Relaxed structures: CoAg

In CoAg, every Co atom was replaced by Ni or Ru. Each began in the structure of CoAg, and the atoms and the lattice relaxed within its symmetry.

NiAg (P-6m2), spin-polarized, relaxed in PBE (VASP):
{"group": "P-6m2", "cell": {"a": 2.733, "c": 4.448}, "sites": [["Ag", "1d", "1/3", "2/3", 0.5], ["Ni", "1a", 0, 0, 0]]}

RuAg (P-6m2), spin-polarized, relaxed in PBE (VASP):
{"group": "P-6m2", "cell": {"a": 2.745, "c": 4.839}, "sites": [["Ag", "1d", "1/3", "2/3", 0.5], ["Ru", "1a", 0, 0, 0]]}

RuAg (P-6m2), held on the lattice of CoAg, spin-polarized, relaxed in PBE (VASP):
{"group": "P-6m2", "cell": {"a": 2.709, "c": 4.593}, "sites": [["Ag", "1d", "1/3", "2/3", 0.5], ["Ru", "1a", 0, 0, 0]]}
